Computed properties of MnFe2Pt3 (P2/m)

MnFe2Pt3 was built from MnFe2Ni3 (P2/m; itself made from NiFe by substitution) by replacing Ni by Pt.

The geometry is from PBE (GPAW, 650 eV cutoff) under symmetry constraints. Single-point runs followed with r2SCAN (VASP) and all-electron LDA (FLEUR). Values from the machine-learned potential PET-OMat-S follow a separate relaxation.

Computing times, on virtual CPUs of a shared server
Method | k-points | One run
PBE (GPAW) | 9×15×6 | 4.2 min on 8 CPUs
LDA (FLEUR) | 9×15×6 | not given
r2SCAN (VASP) | 9×15×6 | not given
PET-OMat-S | n/a | under 1 s on 1 CPU
One run is the wall time to compute the 6-atom cell from scratch, at fixed geometry with those k-points, plus any analysis of its bands, orbitals and charges, which differs between methods.

The density of states is a broadened average over interpolated bands, and can be 20% or more from the value at the Fermi level itself. The formation energy's elemental references include antiferromagnetic fcc Mn. The spins were started parallel, and another order may lie lower.

Formation energy (eV/atom): PBE gives −0.240, PET-OMat-S gives −0.274
Spin moment per atom (μB): PBE gives 1.77, r2SCAN gives 1.90, LDA gives 1.71
Volume per atom (Å³): PBE gives 14.34, PET-OMat-S gives 14.30
Bulk modulus (GPa): PET-OMat-S gives 178
Density of states at E_F (states/eV per atom): PBE gives 0.64, r2SCAN gives 0.53, LDA gives 0.83

It has no band gap in PBE, and the states at the Fermi level are mainly Fe d and Pt d.

At 0 K, PET-OMat-S finds no imaginary vibration in a supercell of 24 atoms.

The crystal is monoclinic (P2/m). Its primitive cell in JSON:
{"lattice_angstrom": [[4.6407, 0.0, -0.0343], [0.0, 2.7811, 0.0], [-0.2461, 0.0, 6.6667]], "species": ["Mn", "Fe", "Fe", "Pt", "Pt", "Pt"], "fractional": [[0.5, 0.0, 0.0], [0.8495, 0.0, 0.6572], [0.1505, 0.0, 0.3428], [0.0, 0.5, 0.0], [0.6561, 0.5, 0.3318], [0.3439, 0.5, 0.6682]]}